Relaxed structures: CdGe2I6

In CdGe2I6, every I atom was replaced by Cl or Br. Each began in the structure of CdGe2I6, and the atoms and the lattice relaxed within its symmetry.

CdGe2I6 (C2/m), relaxed in r2SCAN+rVV10+SOC (our DFT code):
{"group": "C2/m", "cell": {"a": 18.458, "b": 4.233, "c": 8.481, "beta": 103.53}, "sites": [["Cd", "2a", 0, 0, 0], ["Ge", "4i", 0.1681, 0.5, 0.3343], ["I", "4i", 0.0004, 0.5, 0.751], ["I", "4i", 0.1657, 0, 0.5851], ["I", "4i", 0.1677, 0, 0.0834]]}

CdGe2Cl6 (C2/m), unstable to distortion according to a learned potential, relaxed in rVV10 (our DFT code):
{"group": "C2/m", "cell": {"a": 16.075, "b": 3.936, "c": 7.256, "beta": 90.54}, "sites": [["Cd", "2a", 0, 0, 0], ["Cl", "4i", 0.0138, 0.5, 0.2564], ["Cl", "4i", 0.1541, 0, 0.5199], ["Cl", "4i", 0.1605, 0, 0.0047], ["Ge", "4i", 0.1735, 0.5, 0.2859]]}

CdGe2Cl6 (C2/m), unstable to distortion according to a learned potential, relaxed in LDA (VASP):
{"group": "C2/m", "cell": {"a": 15.622, "b": 3.81, "c": 7.024, "beta": 90.82}, "sites": [["Cd", "2a", 0, 0, 0], ["Cl", "4i", 0.0166, 0.5, 0.2556], ["Cl", "4i", 0.1551, 0, 0.5151], ["Cl", "4i", 0.1615, 0, 0.9993], ["Ge", "4i", 0.1781, 0.5, 0.2791]]}

CdGe2Cl6 (C2/m), unstable to distortion according to a learned potential, relaxed in r2SCAN+rVV10+SOC (our DFT code):
{"group": "C2/m", "cell": {"a": 16.028, "b": 3.854, "c": 7.303, "beta": 90.21}, "sites": [["Cd", "2a", 0, 0, 0], ["Cl", "4i", 0.0162, 0.5, 0.2544], ["Cl", "4i", 0.1521, 0, 0.5054], ["Cl", "4i", 0.1569, 0, 0.9978], ["Ge", "4i", 0.1703, 0.5, 0.2794]]}

CdGe2Cl6 (C2/m), unstable to distortion according to a learned potential, relaxed in SCAN+rVV10 (VASP):
{"group": "C2/m", "cell": {"a": 15.943, "b": 3.868, "c": 7.232, "beta": 90.96}, "sites": [["Cd", "2a", 0, 0, 0], ["Cl", "4i", 0.0143, 0.5, 0.256], ["Cl", "4i", 0.1528, 0, 0.5152], ["Cl", "4i", 0.1585, 0, 0.006], ["Ge", "4i", 0.1705, 0.5, 0.2863]]}

CdGe2Br6 (C2/m), relaxed in rVV10 (our DFT code):
{"group": "C2/m", "cell": {"a": 17.179, "b": 4.057, "c": 7.853, "beta": 100.29}, "sites": [["Br", "4i", 0.0019, 0.5, 0.7492], ["Br", "4i", 0.1634, 0, 0.5889], ["Br", "4i", 0.1677, 0, 0.0767], ["Cd", "2a", 0, 0, 0], ["Ge", "4i", 0.1673, 0.5, 0.3334]]}

CdGe2Br6 (C2/m), relaxed in LDA (VASP):
{"group": "C2/m", "cell": {"a": 16.706, "b": 3.927, "c": 7.651, "beta": 100.97}, "sites": [["Br", "4i", 0.002, 0.5, 0.7503], ["Br", "4i", 0.1636, 0, 0.5885], ["Br", "4i", 0.1678, 0, 0.0776], ["Cd", "2a", 0, 0, 0], ["Ge", "4i", 0.1674, 0.5, 0.3335]]}

CdGe2Br6 (C2/m), relaxed in r2SCAN+rVV10+SOC (our DFT code):
{"group": "C2/m", "cell": {"a": 17.115, "b": 3.987, "c": 7.834, "beta": 101.6}, "sites": [["Br", "4i", 0.0005, 0.5, 0.7524], ["Br", "4i", 0.1649, 0, 0.5859], ["Br", "4i", 0.1663, 0, 0.0802], ["Cd", "2a", 0, 0, 0], ["Ge", "4i", 0.1674, 0.5, 0.3337]]}

CdGe2Br6 (C2/m), relaxed in SCAN+rVV10 (VASP):
{"group": "C2/m", "cell": {"a": 17.082, "b": 3.988, "c": 7.855, "beta": 101.5}, "sites": [["Br", "4i", 0.0006, 0.5, 0.7525], ["Br", "4i", 0.1647, 0, 0.5846], ["Br", "4i", 0.1665, 0, 0.0805], ["Cd", "2a", 0, 0, 0], ["Ge", "4i", 0.1669, 0.5, 0.3334]]}
